Computed properties of Na3AsP2H18 (P-3m1)

Na3AsP2H18 was derived from NaPF6 (R-3m; itself made from KAsF6 by substitution) by replacing F by H, then replacing 33.3% of the P by As in an ordered pattern.

How was it computed?
PBE: plane-wave DFT (GPAW), gave the structure
HSE06: hybrid DFT (VASP), at the PBE geometry
PET-OMat-S: machine-learned potential, relaxed for itself
r2SCAN: meta-GGA DFT (VASP), at the PBE geometry

Computing times, on virtual CPUs of a shared server
Method | k-points | One run
PBE (GPAW) | 6×6×6 | 2.3 min on 2 CPUs
r2SCAN (VASP) | 6×6×6 | not given
HSE06 (VASP) | 3×3×3 | not given
PET-OMat-S | n/a | under 1 s on 1 CPU
One run is the wall time to compute the 24-atom cell from scratch, at fixed geometry with those k-points, plus any analysis of its bands, orbitals and charges, which differs between methods.

The HSE06 k-mesh misses a band edge, which was reached by a step of 0.14 eV along the PBE bands. The formation energy's elemental references include orthorhombic P.

Where are the atoms?
The crystal is trigonal, P-3m1 (No. 164), with a = 6.448 Å, c = 6.042 Å. Its sites are H 6i (0.2231, 0.4462, 0.474), 6i (0.1132, 0.5566, 0.186), 6i (0.2381, 0.1191, 0.157); Na 1b (0, 0, 1/2), 2d (2/3, 1/3, 0.172); As 1a (0, 0, 0); P 2d (1/3, 2/3, 0.330).

What does the calculation predict?
Property | Method and value
Band gap (eV) | PBE gives 0.00, HSE06 gives 0.88, r2SCAN gives 0.33
Formation energy (eV/atom) | PBE gives 0.164, PET-OMat-S gives 0.124
Volume per atom (Å³) | PBE gives 9.07, PET-OMat-S gives 9.25
Bulk modulus (GPa) | PET-OMat-S gives 17

It has no band gap in PBE.

What is known of its stability?
At 0 K, PET-OMat-S finds it unstable, with imaginary vibration at the zone centre (down to 289i cm⁻¹). In PBE it is unstable against its elements.